Relaxed structures: Zn6InGa8

Films of Zn6InGa8 were cut with (0001) or (11-20) faces. Each has the bulk's composition, and bare surfaces. Indices refer to the conventional cell of the ordered crystal (R-3). The in-plane lattice was held at the bulk's, and all atoms relaxed.

The (0001) surface of Zn6InGa8 (R-3), 9.4 Å film, relaxed in PBEsol:
30
Lattice="8.0079 0 0 -4.004 6.9351 0 0 0 21.4539" pbc="T T F"
In 4.004 2.312 6.44
Ga 5.446 0.158 7.306
Ga 1.418 2.14 7.306
Ga 5.148 4.637 7.306
Ga 0 0 7.577
Zn -0.748 3.344 7.872
Zn 1.482 4.616 7.872
Zn -0.734 5.911 7.872
Ga 2.873 1.068 9.257
Ga 5.647 1.954 9.257
Ga 3.492 3.913 9.257
Zn 0.301 1.834 9.794
Zn -2.566 5.757 9.794
Zn 2.265 6.279 9.794
Ga 0 4.623 10.139
Ga 4.004 2.312 11.315
Zn 1.739 0.656 11.66
Zn 6.57 1.178 11.66
Zn 3.703 5.101 11.66
Ga 0.512 3.022 12.197
Ga -1.643 4.981 12.197
Ga 1.131 5.867 12.197
Zn 4.738 1.024 13.582
Zn 2.522 2.319 13.582
Zn 4.752 3.591 13.582
Ga 0 0 13.877
Ga -1.144 2.298 14.147
Ga 2.586 4.795 14.147
Ga -1.442 6.777 14.147
In 0 4.623 15.013
